Orthorhombic CuCo5 from first principles

CuCo5 was modelled from FeCo5 (Cmmm) by replacing Fe by Cu.

How was it computed?
The DFT code relaxed the cell in r2SCAN, with the DFT code's soft PAW datasets, plane waves to 500 eV, Gaussian smearing of 0.1 eV. A copy was also relaxed with the hybrid HISS, PBEsol and the machine-learned potential MACE-MPA-0.

Computing times, on virtual CPUs of a shared AMD EPYC server
Method | k-points | One run
r2SCAN | 11×11×11 | 4.2 min on 1 CPU
PBEsol | 11×11×11 | 1.8 min on 1 CPU
r2SCAN (second run) | 11×11×11 | 2 min on 1 CPU
HISS | 9×9×9 | 84 s on 16 CPUs
HSE06 | 9×9×9 | 77 s on 16 CPUs
MACE-MPA-0 | n/a | under 1 s on 1 CPU
One run is the wall time to compute the 6-atom cell from scratch, at fixed geometry with those k-points, plus any analysis of its bands, orbitals and charges, which differs between methods.

r2SCAN tends to overstate a metal's moments. HISS tends to make a metal's bands too wide and its moments too large, so a GGA is often nearer to measurement. HISS is a doubly range-separated hybrid on PBE, with exact exchange only at middle range. The density of states is a broadened average over interpolated bands, and can be 20% or more from the value at the Fermi level itself. Bulk CuCo5 was computed with parallel spins. At its relaxed geometry under PBEsol, the lower of two antiparallel starts ends about 80 meV per magnetic atom higher, and no other order was tried.

Where are the atoms?
The crystal is orthorhombic (Cmmm). Its primitive cell in POSCAR format:
CuCo5
1.0
1.8048 -5.0284 0
1.8048 5.0284 0
0 0 3.6163
Cu Co
1 5
Direct
0 0 0
0.5 0.5 0.5
0.6701 0.3299 0
0.3299 0.6701 0
0.8319 0.1681 0.5
0.1681 0.8319 0.5

What does the calculation predict?
Property | r2SCAN | HISS | PBEsol | MACE-MPA-0
Formation energy (eV/atom) | 0.040 | n/a | 0.082 | 0.083
Spin moment per atom (μB) | 1.54 | 1.64 | 1.34 | n/a
Volume per atom (Å³) | 10.94 | 12.21 | 10.55 | 11.10
Bulk modulus (GPa) | 200 | n/a | 226 | 186
Density of states at E_F (states/eV per atom) | 0.67 | 0.26 | 1.03 | n/a
Shear modulus (GPa) | 83 | n/a | 104 | 93
Debye temperature from elasticity (K) | 454 | n/a | 504 | 480
Highest phonon at Γ (cm⁻¹) | n/a | n/a | 273 | 242

It has no band gap in r2SCAN, and the states at the Fermi level are mainly Co d. It has none in HISS either.

What is known of its stability?
At 0 K, PBEsol finds no imaginary vibration at the zone centre. In r2SCAN it is unstable against its elements.